Relaxed structures: In5As4Sb

The amount of Pb in In5As4Sb was varied, by putting it in place of one In atom (site 1 of 5) in cells of 30, 20 and 10 atoms. In each cell the atoms and the lattice relaxed.

In5As4Sb (Cm), relaxed in PBEsol (VASP):
{"group": "Cm", "cell": {"a": 14.48, "b": 4.371, "c": 10.697, "beta": 119.56}, "sites": [["As", "2a", 0.2023, 0, 0.8084], ["As", "2a", 0.2971, 0.5, 0.1969], ["As", "2a", 0.403, 0, 0.6028], ["As", "2a", 0.4965, 0.5, 0.991], ["In", "2a", 0.103, 0.5, 0.6646], ["In", "2a", 0.1979, 0, 0.0528], ["In", "2a", 0.3105, 0.5, 0.4523], ["In", "2a", 0.3976, 0, 0.8466], ["In", "2a", 0.4909, 0.5, 0.2335], ["Sb", "2a", 0.1012, 0.5, 0.4011]]}

In5As4Sb (Cm), relaxed in r2SCAN+D3(BJ) (GPAW):
{"group": "Cm", "cell": {"a": 14.443, "b": 4.358, "c": 10.669, "beta": 119.55}, "sites": [["As", "2a", 0.2023, 0, 0.8086], ["As", "2a", 0.297, 0.5, 0.1969], ["As", "2a", 0.4032, 0, 0.6029], ["As", "2a", 0.4964, 0.5, 0.9909], ["In", "2a", 0.1032, 0.5, 0.6646], ["In", "2a", 0.1978, 0, 0.0529], ["In", "2a", 0.3106, 0.5, 0.4524], ["In", "2a", 0.3975, 0, 0.8465], ["In", "2a", 0.4908, 0.5, 0.2334], ["Sb", "2a", 0.1012, 0.5, 0.4011]]}

In5As4Sb (Cm), relaxed in LDA (SIESTA):
{"group": "Cm", "cell": {"a": 14.403, "b": 4.347, "c": 10.638, "beta": 119.56}, "sites": [["As", "2a", 0.2022, 0, 0.8082], ["As", "2a", 0.2971, 0.5, 0.1969], ["As", "2a", 0.403, 0, 0.6027], ["As", "2a", 0.4966, 0.5, 0.9912], ["In", "2a", 0.103, 0.5, 0.6642], ["In", "2a", 0.1979, 0, 0.0528], ["In", "2a", 0.3102, 0.5, 0.4522], ["In", "2a", 0.3976, 0, 0.8467], ["In", "2a", 0.4912, 0.5, 0.234], ["Sb", "2a", 0.1012, 0.5, 0.4011]]}

Pb substituting for In (site 1 of 5) in In5As4Sb (Cm), 6.67% Pb, relaxed in PBEsol (VASP):
30
Lattice="7.2728 -6.5903 0.0002 7.2728 6.5903 0.0002 -5.2891 0 9.3544" pbc="T T T"
As 7.276 -2.192 0.094
As 0.125 0 0.1
As 7.276 2.192 0.094
In 7.974 -4.376 1.443
In 7.974 4.376 1.443
In 7.922 0 1.456
As 3.331 -2.207 1.802
As 3.331 2.207 1.802
As 10.544 0 1.885
In 3.984 0 3.133
In 4.01 -4.38 3.166
In 4.01 4.38 3.166
As 6.593 -4.413 3.704
As 6.552 0 3.725
As 6.593 4.413 3.704
In 7.125 -2.21 5.088
In -0.116 0 5.125
In 7.125 2.21 5.088
Sb 2.613 -4.401 5.608
Sb 2.648 0 5.606
Sb 2.613 4.401 5.608
In -3.891 0 7.15
In 3.313 -2.208 7.168
In 3.313 2.208 7.168
As 5.936 -2.315 7.448
As 5.936 2.315 7.448
As -1.277 0 7.503
Pb 6.654 0 8.835
In -0.61 -2.166 8.873
In -0.61 2.166 8.873

Pb substituting for In (site 1 of 5) in In5As4Sb (Cm), 6.67% Pb, relaxed in LDA (SIESTA):
30
Lattice="7.2347 -6.5585 0.0016 7.2347 6.5585 0.0016 -5.2596 0 9.3013" pbc="T T T"
As 7.238 -2.181 0.093
As 0.133 0 0.101
As 7.238 2.181 0.093
In 7.934 -4.353 1.435
In 7.881 0 1.448
In 7.934 4.353 1.435
As 3.315 -2.198 1.797
As 3.315 2.198 1.797
As 10.487 0 1.881
In 3.963 0 3.12
In 3.988 -4.362 3.155
In 3.988 4.362 3.155
As 6.56 -4.394 3.685
As 6.519 0 3.706
As 6.56 4.394 3.685
In 7.09 -2.2 5.06
In -0.106 0 5.096
In 7.09 2.2 5.06
Sb 2.597 -4.38 5.578
Sb 2.638 0 5.577
Sb 2.597 4.38 5.578
In 3.295 -2.199 7.123
In -3.871 0 7.103
In 3.295 2.199 7.123
As 5.903 -2.31 7.406
As 5.903 2.31 7.406
As -1.269 0 7.459
In -0.606 -2.154 8.825
Pb 6.623 0 8.784
In -0.606 2.154 8.825

Pb substituting for In (site 1 of 5) in In5As4Sb (Cm), 10% Pb, relaxed in PBEsol (VASP):
20
Lattice="-7.2975 2.2139 -0.0018 -0.0102 8.8219 -0.0109 -1.9859 -2.1916 -9.351" pbc="T T T"
As -9.269 4.421 -9.273
As -9.197 8.848 -9.246
In -8.589 2.243 -7.889
In -8.609 6.619 -7.925
As -5.95 2.219 -7.54
As -5.991 6.624 -7.488
In -5.27 0.023 -6.19
In -5.265 4.412 -6.201
As -2.687 4.432 -5.668
As -2.688 0.003 -5.625
In -2.141 2.238 -4.28
In -2.116 6.613 -4.257
Sb -6.684 4.418 -3.773
Sb -6.646 8.839 -3.735
In -5.94 2.248 -2.196
In -5.961 6.604 -2.21
As -3.319 2.331 -1.911
As -3.334 6.496 -1.904
Pb -2.631 8.829 -0.551
In -2.591 4.413 -0.456

Pb substituting for In (site 1 of 5) in In5As4Sb (Cm), 10% Pb, relaxed in LDA (SIESTA):
20
Lattice="-7.2602 2.2019 -0.0022 -0.0093 8.7769 -0.01 -1.9768 -2.1815 -9.3031" pbc="T T T"
As -9.133 0.025 -9.187
As -9.223 4.396 -9.228
In -8.565 6.582 -7.885
In -8.545 2.232 -7.849
As -5.92 2.208 -7.498
As -5.963 6.589 -7.442
In -5.246 0.023 -6.155
In -5.24 4.39 -6.162
As -2.676 0.001 -5.597
As -2.672 4.409 -5.638
In -2.127 2.224 -4.259
In -2.1 6.579 -4.235
Sb -6.652 4.394 -3.754
Sb -6.612 8.794 -3.715
In -5.911 2.235 -2.191
In -5.933 6.568 -2.205
As -3.303 2.323 -1.905
As -3.319 6.458 -1.899
In -2.578 4.39 -0.452
Pb -2.615 8.783 -0.548

Pb substituting for In (site 1 of 5) in In5As4Sb (Cm), 20% Pb, relaxed in PBEsol (VASP):
10
Lattice="0 -4.4163 0 -7.3946 2.2082 0.0035 -2.0123 2.2082 -9.4344" pbc="T T T"
As -9.265 0 -9.319
In -8.687 2.208 -7.942
As -6.063 2.208 -7.51
In -5.34 0 -6.2
As -2.737 0 -5.715
In -2.15 -2.208 -4.339
Sb -6.78 0 -3.772
In -6.037 -2.208 -2.227
As -3.4 -2.208 -1.999
Pb -2.624 0 -0.487

Pb substituting for In (site 1 of 5) in In5As4Sb (Cm), 20% Pb, relaxed in r2SCAN+D3(BJ) (GPAW):
10
Lattice="0 -4.4044 0 -7.3808 2.2022 -0.0062 -2.021 2.2022 -9.4164" pbc="T T T"
As -9.247 0 -9.306
In -8.673 2.202 -7.936
As -6.058 2.202 -7.496
In -5.342 0 -6.189
As -2.743 0 -5.711
In -2.158 -2.202 -4.337
Sb -6.783 0 -3.768
In -6.029 -2.202 -2.232
As -3.402 -2.202 -2.005
Pb -2.614 0 -0.493

Pb substituting for In (site 1 of 5) in In5As4Sb (Cm), 20% Pb, relaxed in LDA (SIESTA):
10
Lattice="0 -4.3923 0 -7.3603 2.1961 0.0028 -2.0039 2.1961 -9.3887" pbc="T T T"
As -9.215 0 -9.276
In -8.649 2.196 -7.903
As -6.039 2.196 -7.467
In -5.319 0 -6.164
As -2.726 0 -5.688
In -2.136 -2.196 -4.32
Sb -6.751 0 -3.754
In -6.011 -2.196 -2.223
As -3.388 -2.196 -1.997
Pb -2.609 0 -0.482
